Hexagonal Ti6InSb2 from first principles

This crystal was built from Ti6SnSb2 (P-62m) by replacing Sn by In.

The geometry is from r2SCAN (our DFT code, 500 eV cutoff) under symmetry constraints. Single-point runs followed with the hybrid HSE06 (our DFT code). Values from PBEsol (our DFT code) follow a separate relaxation.

Computing times, on virtual CPUs of a shared Intel Xeon server
Method | k-points | One run
r2SCAN (our DFT code) | 5×5×9 | 1.8 min on 1 CPU
PBEsol (our DFT code) | 5×5×9 | 60 s on 1 CPU
r2SCAN-L (VASP) | 5×5×9 | not given
r2SCAN+SOC (our DFT code) | 5×5×9 | 2.5 min on 6 CPUs
HSE06 (our DFT code) | 5×5×9 | 2.4 min on 6 CPUs
One run is the wall time to compute the 9-atom cell from scratch, at fixed geometry with those k-points, plus any analysis of its bands, orbitals and charges, which differs between methods.

HSE06 tends to make a metal's bands too wide and its moments too large, so a GGA is often nearer to measurement. The density of states is a broadened average over interpolated bands, and can be 20% or more from the value at the Fermi level itself.

The crystal is hexagonal (P-62m). Its primitive cell in JSON:
{"lattice_angstrom": [[7.2654, 0.0, 0.0], [-3.6327, 6.292, 0.0], [0.0, 0.0, 3.7317]], "species": ["Ti", "Ti", "Ti", "Ti", "Ti", "Ti", "In", "Sb", "Sb"], "fractional": [[0.0, 0.5919, 0.0], [0.5919, 0.0, 0.0], [0.4081, 0.4081, 0.0], [0.0, 0.2591, 0.5], [0.2591, 0.0, 0.5], [0.7409, 0.7409, 0.5], [0.0, 0.0, 0.0], [0.6667, 0.3333, 0.5], [0.3333, 0.6667, 0.5]]}

At 0 K, r2SCAN finds no imaginary vibration in a supercell of 144 atoms, though the machine-learned potential SevenNet-l3i5 finds it unstable, with imaginary vibration in a supercell of 36 atoms (down to 57i cm⁻¹).

Property | Method and value
Formation energy (eV/atom) | r2SCAN gives −0.358, PBEsol gives −0.336
Volume per atom (Å³) | r2SCAN gives 18.95, PBEsol gives 18.44
Bulk modulus (GPa) | PBEsol gives 120
Density of states at E_F (states/eV per atom) | r2SCAN gives 0.53, HSE06 gives 0.37, PBEsol gives 0.58
Shear modulus (GPa) | PBEsol gives 43

It has no band gap in r2SCAN, and the states at the Fermi level are mainly Ti d. It has none in HSE06 either. The machine-learned potential SevenNet-l3i5 disagrees on the shear modulus, giving 19 GPa.